Relaxed structures: AgCu8Se6

One point defect at a time was put into AgCu8Se6: Cu vacancy (7-fold site); Cu interstitial. The perfect cell has 30 atoms. Its lattice was held, and the atoms relaxed.

AgCu8Se6 (R-3), relaxed in PBEsol:
{"group": "R-3", "cell": {"a": 6.598, "c": 20.505}, "sites": [["Ag", "3a", 0, 0, 0], ["Cu", "6c", 0, 0, 0.4353], ["Cu", "18f", 0.0283, 0.7708, 0.1414], ["Se", "18f", 0.0038, 0.3096, 0.7411]]}

A neutral Cu vacancy (7-fold site) in AgCu8Se6 (R-3), 30-atom cell, relaxed in r2SCAN:
{"group": "R3", "cell": {"a": 6.799, "c": 41.685}, "sites": [["Ag", "3a", 0, 0, 0.502], ["Ag", "3a", 0, 0, 0.9992], ["Cu", "3a", 0, 0, 0.2693], ["Cu", "3a", 0, 0, 0.7196], ["Cu", "3a", 0, 0, 0.7837], ["Cu", "9b", 0.0038, 0.658, 0.8983], ["Cu", "9b", 0.0173, 0.2851, 0.4314], ["Cu", "9b", 0.0369, 0.3538, 0.6003], ["Cu", "9b", 0.0675, 0.6809, 0.7364], ["Se", "9b", 0.0027, 0.6635, 0.9596], ["Se", "9b", 0.0053, 0.6578, 0.7947], ["Se", "9b", 0.0068, 0.3358, 0.5425], ["Se", "9b", 0.0121, 0.3383, 0.0397]]}

A neutral Cu vacancy (7-fold site) in AgCu8Se6 (R-3), 30-atom cell, relaxed in PBEsol:
{"group": "R3", "cell": {"a": 6.598, "c": 41.01}, "sites": [["Ag", "3a", 0, 0, 0.5014], ["Ag", "3a", 0, 0, 0.9993], ["Cu", "3a", 0, 0, 0.2689], ["Cu", "3a", 0, 0, 0.7183], ["Cu", "3a", 0, 0, 0.7833], ["Cu", "9b", 0.0001, 0.6493, 0.8988], ["Cu", "9b", 0.0292, 0.258, 0.4296], ["Cu", "9b", 0.0519, 0.3734, 0.5999], ["Cu", "9b", 0.1046, 0.6952, 0.7383], ["Se", "9b", 0.0058, 0.6933, 0.1301], ["Se", "9b", 0.0101, 0.3423, 0.5409], ["Se", "9b", 0.015, 0.6777, 0.2951], ["Se", "9b", 0.0258, 0.3533, 0.0377]]}

A neutral Cu interstitial in AgCu8Se6 (R-3), 30-atom cell, relaxed in r2SCAN:
{"group": "R3", "cell": {"a": 6.799, "c": 41.685}, "sites": [["Ag", "3a", 0, 0, 0.4993], ["Ag", "3a", 0, 0, 0.9995], ["Cu", "3a", 0, 0, 0.2209], ["Cu", "3a", 0, 0, 0.2862], ["Cu", "3a", 0, 0, 0.7132], ["Cu", "3a", 0, 0, 0.7768], ["Cu", "3a", 0, 0, 0.8394], ["Cu", "9b", 0.0147, 0.2529, 0.4308], ["Cu", "9b", 0.0292, 0.3003, 0.9298], ["Cu", "9b", 0.0661, 0.6957, 0.7377], ["Cu", "9b", 0.0866, 0.6758, 0.2363], ["Se", "9b", 0.0092, 0.6863, 0.6264], ["Se", "9b", 0.0122, 0.6693, 0.7961], ["Se", "9b", 0.0159, 0.3459, 0.5373], ["Se", "9b", 0.0197, 0.3386, 0.0405]]}

A neutral Cu interstitial in AgCu8Se6 (R-3), 30-atom cell, relaxed in PBEsol:
{"group": "R3", "cell": {"a": 6.598, "c": 41.01}, "sites": [["Ag", "3a", 0, 0, 0.4973], ["Ag", "3a", 0, 0, 0.9996], ["Cu", "3a", 0, 0, 0.218], ["Cu", "3a", 0, 0, 0.2828], ["Cu", "3a", 0, 0, 0.7121], ["Cu", "3a", 0, 0, 0.7743], ["Cu", "3a", 0, 0, 0.8356], ["Cu", "9b", 0.0233, 0.245, 0.4302], ["Cu", "9b", 0.0327, 0.2602, 0.9297], ["Cu", "9b", 0.1016, 0.7057, 0.7388], ["Cu", "9b", 0.1043, 0.6908, 0.2389], ["Se", "9b", 0.002, 0.696, 0.63], ["Se", "9b", 0.0258, 0.3492, 0.5368], ["Se", "9b", 0.0316, 0.6778, 0.7975], ["Se", "9b", 0.0342, 0.3552, 0.0382]]}
